Relaxed structures: Mo2SiGe3

In Mo2SiGe3, every Mo atom was replaced by Ti or W. Each began in the structure of Mo2SiGe3, and the atoms and the lattice relaxed within its symmetry.

Mo2SiGe3 (Amm2), relaxed in WC (GPAW):
{"group": "Amm2", "cell": {"a": 4.637, "b": 4.639, "c": 8.113}, "sites": [["Ge", "2a", 0, 0, 0.3374], ["Ge", "2b", 0.5, 0, 0.1632], ["Ge", "2b", 0.5, 0, 0.8356], ["Mo", "2a", 0, 0, 0.9998], ["Mo", "2b", 0.5, 0, 0.5037], ["Si", "2a", 0, 0, 0.6603]]}

Mo2SiGe3 (Amm2), relaxed in SCAN (VASP):
{"group": "Amm2", "cell": {"a": 4.641, "b": 4.641, "c": 8.082}, "sites": [["Ge", "2a", 0, 0, 0.3379], ["Ge", "2b", 0.5, 0, 0.1625], ["Ge", "2b", 0.5, 0, 0.8368], ["Mo", "2a", 0, 0, 0.9994], ["Mo", "2b", 0.5, 0, 0.5041], ["Si", "2a", 0, 0, 0.6593]]}

Mo2SiGe3 (Amm2), relaxed in HSE06 (our DFT code):
{"group": "Amm2", "cell": {"a": 4.631, "b": 4.634, "c": 8.071}, "sites": [["Ge", "2a", 0, 0, 0.3381], ["Ge", "2b", 0.5, 0, 0.1626], ["Ge", "2b", 0.5, 0, 0.8364], ["Mo", "2a", 0, 0, 0.0002], ["Mo", "2b", 0.5, 0, 0.5036], ["Si", "2a", 0, 0, 0.6592]]}

Mo2SiGe3 (Amm2), relaxed in HISS+SOC (our DFT code):
{"group": "Amm2", "cell": {"a": 4.61, "b": 4.613, "c": 8.021}, "sites": [["Ge", "2a", 0, 0, 0.3382], ["Ge", "2b", 0.5, 0, 0.1625], ["Ge", "2b", 0.5, 0, 0.8364], ["Mo", "2a", 0, 0, 0.0002], ["Mo", "2b", 0.5, 0, 0.5034], ["Si", "2a", 0, 0, 0.6593]]}

Ti2SiGe3 (Amm2), unstable to distortion according to a learned potential, relaxed in r2SCAN (our DFT code):
{"group": "Amm2", "cell": {"a": 4.689, "b": 4.703, "c": 8.475}, "sites": [["Ge", "2a", 0, 0, 0.338], ["Ge", "2b", 0.5, 0, 0.1653], ["Ge", "2b", 0.5, 0, 0.8312], ["Si", "2a", 0, 0, 0.6626], ["Ti", "2a", 0, 0, 0.0003], ["Ti", "2b", 0.5, 0, 0.5027]]}

Ti2SiGe3 (Amm2), unstable to distortion according to a learned potential, relaxed in PBEsol (our DFT code):
{"group": "Amm2", "cell": {"a": 4.65, "b": 4.662, "c": 8.463}, "sites": [["Ge", "2a", 0, 0, 0.3372], ["Ge", "2b", 0.5, 0, 0.1647], ["Ge", "2b", 0.5, 0, 0.832], ["Si", "2a", 0, 0, 0.663], ["Ti", "2a", 0, 0, 0.0004], ["Ti", "2b", 0.5, 0, 0.5026]]}

Ti2SiGe3 (Amm2), unstable to distortion according to a learned potential, relaxed in SCAN (VASP):
{"group": "Amm2", "cell": {"a": 4.664, "b": 4.674, "c": 8.49}, "sites": [["Ge", "2a", 0, 0, 0.3368], ["Ge", "2b", 0.5, 0, 0.1647], ["Ge", "2b", 0.5, 0, 0.8329], ["Si", "2a", 0, 0, 0.6616], ["Ti", "2a", 0, 0, 0.0012], ["Ti", "2b", 0.5, 0, 0.5026]]}

Ti2SiGe3 (Amm2), unstable to distortion according to a learned potential, relaxed in HSE06 (our DFT code):
{"group": "Amm2", "cell": {"a": 4.669, "b": 4.662, "c": 8.504}, "sites": [["Ge", "2a", 0, 0, 0.6618], ["Ge", "2b", 0.5, 0, 0.1693], ["Ge", "2b", 0.5, 0, 0.8335], ["Si", "2a", 0, 0, 0.3387], ["Ti", "2a", 0, 0, 0.9995], ["Ti", "2b", 0.5, 0, 0.4971]]}

Ti2SiGe3 (Amm2), unstable to distortion according to a learned potential, relaxed in HISS+SOC (our DFT code):
{"group": "Amm2", "cell": {"a": 4.602, "b": 4.66, "c": 8.494}, "sites": [["Ge", "2a", 0, 0, 0.34], ["Ge", "2b", 0.5, 0, 0.173], ["Ge", "2b", 0.5, 0, 0.8248], ["Si", "2a", 0, 0, 0.659], ["Ti", "2a", 0, 0, 0.0005], ["Ti", "2b", 0.5, 0, 0.5026]]}

W2SiGe3 (Amm2), relaxed in WC (GPAW):
{"group": "Amm2", "cell": {"a": 4.649, "b": 4.653, "c": 8.12}, "sites": [["Ge", "2a", 0, 0, 0.3363], ["Ge", "2b", 0.5, 0, 0.1642], ["Ge", "2b", 0.5, 0, 0.8353], ["Si", "2a", 0, 0, 0.6607], ["W", "2a", 0, 0, 0.9993], ["W", "2b", 0.5, 0, 0.5041]]}

W2SiGe3 (Amm2), relaxed in SCAN (VASP):
{"group": "Amm2", "cell": {"a": 4.635, "b": 4.638, "c": 8.05}, "sites": [["Ge", "2a", 0, 0, 0.3373], ["Ge", "2b", 0.5, 0, 0.1632], ["Ge", "2b", 0.5, 0, 0.8364], ["Si", "2a", 0, 0, 0.6597], ["W", "2a", 0, 0, 0.9991], ["W", "2b", 0.5, 0, 0.5043]]}

W2SiGe3 (Amm2), relaxed in HISS+SOC (our DFT code):
{"group": "Amm2", "cell": {"a": 4.629, "b": 4.631, "c": 8.021}, "sites": [["Ge", "2a", 0, 0, 0.337], ["Ge", "2b", 0.5, 0, 0.1637], ["Ge", "2b", 0.5, 0, 0.8357], ["Si", "2a", 0, 0, 0.6603], ["W", "2a", 0, 0, 0.9996], ["W", "2b", 0.5, 0, 0.5037]]}

Ti2SiGe3 (Amm2), held on the lattice of Mo2SiGe3, relaxed in r2SCAN (our DFT code):
{"group": "Amm2", "cell": {"a": 4.653, "b": 4.655, "c": 8.098}, "sites": [["Ge", "2a", 0, 0, 0.3376], ["Ge", "2b", 0.5, 0, 0.165], ["Ge", "2b", 0.5, 0, 0.8319], ["Si", "2a", 0, 0, 0.6636], ["Ti", "2a", 0, 0, 0], ["Ti", "2b", 0.5, 0, 0.502]]}

Ti2SiGe3 (Amm2), held on the lattice of Mo2SiGe3, relaxed in PBEsol (our DFT code):
{"group": "Amm2", "cell": {"a": 4.626, "b": 4.628, "c": 8.092}, "sites": [["Ge", "2a", 0, 0, 0.3374], ["Ge", "2b", 0.5, 0, 0.1645], ["Ge", "2b", 0.5, 0, 0.8324], ["Si", "2a", 0, 0, 0.6637], ["Ti", "2a", 0, 0, 0], ["Ti", "2b", 0.5, 0, 0.502]]}

Ti2SiGe3 (Amm2), held on the lattice of Mo2SiGe3, relaxed in SCAN (VASP):
{"group": "Amm2", "cell": {"a": 4.64, "b": 4.641, "c": 8.082}, "sites": [["Ge", "2a", 0, 0, 0.3373], ["Ge", "2b", 0.5, 0, 0.1644], ["Ge", "2b", 0.5, 0, 0.8335], ["Si", "2a", 0, 0, 0.6637], ["Ti", "2a", 0, 0, 0.0002], ["Ti", "2b", 0.5, 0, 0.5009]]}

Ti2SiGe3 (Amm2), held on the lattice of Mo2SiGe3, relaxed in HSE06 (our DFT code):
{"group": "Amm2", "cell": {"a": 4.631, "b": 4.634, "c": 8.071}, "sites": [["Ge", "2a", 0, 0, 0.338], ["Ge", "2b", 0.5, 0, 0.1651], ["Ge", "2b", 0.5, 0, 0.8321], ["Si", "2a", 0, 0, 0.6629], ["Ti", "2a", 0, 0, 0.9998], ["Ti", "2b", 0.5, 0, 0.5022]]}

Ti2SiGe3 (Amm2), held on the lattice of Mo2SiGe3, relaxed in HISS+SOC (our DFT code):
{"group": "Amm2", "cell": {"a": 4.61, "b": 4.613, "c": 8.022}, "sites": [["Ge", "2a", 0, 0, 0.338], ["Ge", "2b", 0.5, 0, 0.1656], ["Ge", "2b", 0.5, 0, 0.8316], ["Si", "2a", 0, 0, 0.663], ["Ti", "2a", 0, 0, 0.9997], ["Ti", "2b", 0.5, 0, 0.5021]]}
